Relaxed structures: HfTa2NbC3

One point defect at a time was put into HfTa2NbC3: Hf vacancy; Ta vacancy (6-fold site); Nb-on-Ta antisite (6-fold site). The perfect cell has 28 atoms. Its lattice was held, and the atoms relaxed.

HfTa2NbC3 (R3m), relaxed in PBE (Quantum ESPRESSO):
{"group": "R3m", "cell": {"a": 3.181, "c": 30.792}, "sites": [["C", "3a", 0, 0, 0.0866], ["C", "3a", 0, 0, 0.5035], ["C", "3a", 0, 0, 0.9937], ["Hf", "3a", 0, 0, 0.3748], ["Nb", "3a", 0, 0, 0.6238], ["Ta", "3a", 0, 0, 0.2082], ["Ta", "3a", 0, 0, 0.7943]]}

A neutral Hf vacancy in HfTa2NbC3 (R3m), 28-atom cell, relaxed in PBE (Quantum ESPRESSO):
{"group": "R3m", "cell": {"a": 6.362, "c": 30.792}, "sites": [["C", "3a", 0, 0, 0.4141], ["C", "3a", 0, 0, 0.5053], ["C", "3a", 0, 0, 0.9969], ["C", "9b", 0.0027, 0.5014, 0.4132], ["C", "9b", 0.0077, 0.5038, 0.5078], ["C", "9b", 0.1669, 0.3338, 0.3298], ["Hf", "9b", 0.1689, 0.3379, 0.4572], ["Nb", "3a", 0, 0, 0.8769], ["Nb", "9b", 0.0051, 0.5026, 0.8745], ["Ta", "3a", 0, 0, 0.2921], ["Ta", "3a", 0, 0, 0.7042], ["Ta", "9b", 0.0049, 0.5024, 0.7075], ["Ta", "9b", 0.1673, 0.3345, 0.6252]]}

A neutral Ta vacancy (6-fold site) in HfTa2NbC3 (R3m), 28-atom cell, relaxed in PBE (Quantum ESPRESSO):
{"group": "R3m", "cell": {"a": 6.362, "c": 30.792}, "sites": [["C", "3a", 0, 0, 0.0053], ["C", "3a", 0, 0, 0.4969], ["C", "3a", 0, 0, 0.9129], ["C", "9b", 0.0005, 0.5003, 0.0064], ["C", "9b", 0.0111, 0.5055, 0.4943], ["C", "9b", 0.1701, 0.3403, 0.247], ["Hf", "3a", 0, 0, 0.6267], ["Hf", "9b", 0.1685, 0.337, 0.9564], ["Nb", "3a", 0, 0, 0.376], ["Nb", "9b", 0.168, 0.336, 0.7084], ["Ta", "3a", 0, 0, 0.7908], ["Ta", "9b", 0.006, 0.503, 0.2082], ["Ta", "9b", 0.0079, 0.5039, 0.7945]]}

A neutral Nb-on-Ta antisite (6-fold site) in HfTa2NbC3 (R3m), 28-atom cell, relaxed in PBE (Quantum ESPRESSO):
{"group": "R3m", "cell": {"a": 6.362, "c": 30.792}, "sites": [["C", "3a", 0, 0, 0.0062], ["C", "3a", 0, 0, 0.4966], ["C", "3a", 0, 0, 0.9134], ["C", "9b", 0.0002, 0.5001, 0.0064], ["C", "9b", 0.0018, 0.5009, 0.4962], ["C", "9b", 0.1674, 0.3348, 0.2469], ["Hf", "3a", 0, 0, 0.6253], ["Hf", "9b", 0.1668, 0.3336, 0.9584], ["Nb", "3a", 0, 0, 0.2054], ["Nb", "3a", 0, 0, 0.3762], ["Nb", "9b", 0.1668, 0.3335, 0.7094], ["Ta", "3a", 0, 0, 0.7917], ["Ta", "9b", 0.0002, 0.5001, 0.2058], ["Ta", "9b", 0.0003, 0.5002, 0.7919]]}
